Relaxed structures: NaLiS2

Biaxial strain was applied to NaLiS2 in the (0001) plane. Positive strain is tensile. Indices refer to the conventional cell of the ordered crystal (P63/mmc). The atoms and the rest of the lattice relaxed, so that the only stress is the imposed one.

NaLiS2 (P63/mmc), -3% biaxial strain in the (0001) plane, relaxed in PBEsol (VASP):
{"group": "P6_3/mmc", "cell": {"a": 4.009, "c": 10.49}, "sites": [["Li", "2c", "1/3", "2/3", 0.25], ["Na", "2a", 0, 0, 0], ["S", "4f", "1/3", "2/3", 0.6489]]}

NaLiS2 (P63/mmc), -1.5% biaxial strain in the (0001) plane, relaxed in PBEsol (VASP):
{"group": "P6_3/mmc", "cell": {"a": 4.071, "c": 10.406}, "sites": [["Li", "2c", "1/3", "2/3", 0.25], ["Na", "2a", 0, 0, 0], ["S", "4f", "1/3", "2/3", 0.6479]]}

NaLiS2 (P63/mmc), +1.5% biaxial strain in the (0001) plane, relaxed in PBEsol (VASP):
{"group": "P6_3/mmc", "cell": {"a": 4.195, "c": 10.25}, "sites": [["Li", "2c", "1/3", "2/3", 0.25], ["Na", "2a", 0, 0, 0], ["S", "4f", "1/3", "2/3", 0.6462]]}

NaLiS2 (P63/mmc), +3% biaxial strain in the (0001) plane, relaxed in PBEsol (VASP):
{"group": "P6_3/mmc", "cell": {"a": 4.257, "c": 10.178}, "sites": [["Li", "2c", "1/3", "2/3", 0.25], ["Na", "2a", 0, 0, 0], ["S", "4f", "1/3", "2/3", 0.6453]]}

NaLiS2 (P63/mmc), +3% biaxial strain in the (0001) plane, other dimensions held, relaxed in PBEsol (VASP):
{"group": "P6_3/mmc", "cell": {"a": 4.257, "c": 10.325}, "sites": [["Li", "2c", "1/3", "2/3", 0.25], ["Na", "2a", 0, 0, 0], ["S", "4f", "1/3", "2/3", 0.6467]]}
